HfPbGe2O8 (Pmmm)

This crystal was modelled from HfSnGe2O8 (Pmmm; itself made from SnO2 by substitution) by replacing Sn by Pb.

Our DFT code relaxed the cell in r2SCAN, with our DFT code's soft PAW datasets, plane waves to 500 eV, Gaussian smearing of 0.02 eV. That geometry also served for G0W0@PBEsol (VASP).

Computing times, on virtual CPUs of a shared AMD EPYC server
Method | k-points | One run
r2SCAN (our DFT code) | 8×4×4 | 51 s on 1 CPU
r2SCAN+rVV10 (our DFT code) | 8×4×4 | 36 s on 1 CPU
HSE06 (our DFT code) | 5×2×2 | 39 s on 1 CPU
DD-RSH-CAM (our DFT code) | 5×2×2 | 73 s on 1 CPU
G0W0@PBEsol (VASP) | 5×2×2 | not given
evGW0@r2SCAN (VASP) | 3×2×2 | not given
One run is the wall time to compute the 12-atom cell from scratch, at fixed geometry with those k-points, plus any analysis of its bands, orbitals and charges, which differs between methods. One run of DD-RSH-CAM (our DFT code) leaves out the run for its permittivity.

The G0W0@PBEsol gap is rough, as its basis and k-mesh aren't fully converged. Spin-orbit coupling is left out of the properties listed below, though the crystal holds Pb. For the thermal conductivity, force constants were fitted to randomly displaced supercells, with k-meshes of their own, for the phonons' Boltzmann equation with three-phonon, four-phonon and isotope scattering. The crystal is perfect, ordered and at its 0 K volume, and conduction and scattering by electrons are left out. With r2SCAN or PBEsol, half of about 90 measured crystals came within a fifth and nine in ten within a factor of 2, not counting the softest and most anharmonic, for which no value is given. Heat that tunnels between modes is added, by Wigner's formula. A random alloy can conduct several times less than an ordered one, and tens of times less if its masses differ widely. A learned potential lacks long-range dipole forces, and is typically 10 to 25% from DFT.

The crystal is orthorhombic (Pmmm). Its primitive cell in fractional coordinates:
a, b, c = 3.084, 6.685, 6.551 Å; α, β, γ = 90°, 90°, 90°
O 0.5 0.6836 0.5
O 0.5 0.3164 0.5
O 0 0 0.7097
O 0 0 0.2903
O 0.5 0.177 0
O 0.5 0.823 0
O 0 0.5 0.2186
O 0 0.5 0.7814
Ge 0 0 0
Ge 0 0.5 0.5
Pb 0.5 0.5 0
Hf 0.5 0 0.5

Property | r2SCAN | G0W0@PBEsol
Band gap (eV) | 1.08 | 1.61
Formation energy (eV/atom) | −1.993 | n/a
Volume per atom (Å³) | 11.26 | n/a
Mean lattice thermal conductivity at 300 K (W/(m K)) | 14.1 | n/a

In r2SCAN the gap is direct; the valence edge is mainly O p; the conduction edge is mainly Pb s, Ge s and O s. The self-consistent evGW0@r2SCAN in the program VASP gives a band gap of 1.97 eV. The hybrid DD-RSH-CAM in our DFT code disagrees on the band gap, giving 3.27 eV. Local-orbital PBEsol in the program CP2K disagrees on the band gap, giving 0.41 eV.

At 0 K, r2SCAN finds no imaginary vibration at the zone centre.